Computed properties of Ba2Cu2PSbF2 (P4mm)

This crystal was built from Ba2Zn2AsSbF2 (P4mm) by replacing Zn by Cu, then replacing As by P.

r2SCAN: meta-GGA DFT (VASP), gave the structure
HSE06: hybrid DFT (VASP), at the r2SCAN geometry
PBEsol: plane-wave DFT (GPAW), relaxed for itself
SevenNet-l3i5: machine-learned potential, relaxed for itself

Computing times, on virtual CPUs of a shared AMD EPYC server
Method | k-points | One run
r2SCAN (VASP) | 9×9×4 | not given
r2SCAN (GPAW) | 9×9×4 | 3 min on 8 CPUs
PBEsol (GPAW) | 9×9×4 | 3.4 min on 2 CPUs
OFR2 (VASP) | 9×9×4 | not given
LAK (VASP) | 9×9×4 | not given
HSE06 (VASP) | 8×8×4 | not given
SevenNet-l3i5 | n/a | under 1 s on 1 CPU
One run is the wall time to compute the 8-atom cell from scratch, at fixed geometry with those k-points, plus any analysis of its bands, orbitals and charges, which differs between methods. HSE06 (VASP) takes its exact exchange from every second k-point along each axis.

The formation energy's elemental references include orthorhombic P. HSE06 tends to make a metal's bands too wide and its moments too large, so a GGA is often nearer to measurement. The density of states is a broadened average over interpolated bands, and can be 20% or more from the value at the Fermi level itself.

{"space_group": "P4mm (No. 99)", "abc_angstrom": [4.234, 4.234, 9.442], "angles": [90, 90, 90], "sites": [["F", "2c", 0, 0.5, 0.1568], ["Cu", "2c", 0, 0.5, 0.6928], ["P", "1b", 0.5, 0.5, 0.8022], ["Sb", "1a", 0, 0, 0.5294], ["Ba", "1a", 0, 0, 0.9874], ["Ba", "1b", 0.5, 0.5, 0.3186]]}

At 0 K, SevenNet-l3i5 finds no imaginary vibration in a supercell of 32 atoms.

Property | Method and value
Formation energy (eV/atom) | r2SCAN gives −1.920, PBEsol gives −1.730, SevenNet-l3i5 gives −1.737
Volume per atom (Å³) | r2SCAN gives 21.16, PBEsol gives 20.62, SevenNet-l3i5 gives 21.81
Bulk modulus (GPa) | SevenNet-l3i5 gives 58
Density of states at E_F (states/eV per atom) | r2SCAN gives 0.34, HSE06 gives 0.23, PBEsol gives 0.35

It has no band gap in r2SCAN, and the states at the Fermi level are mainly Cu d and Sb p. It has none in HSE06 either.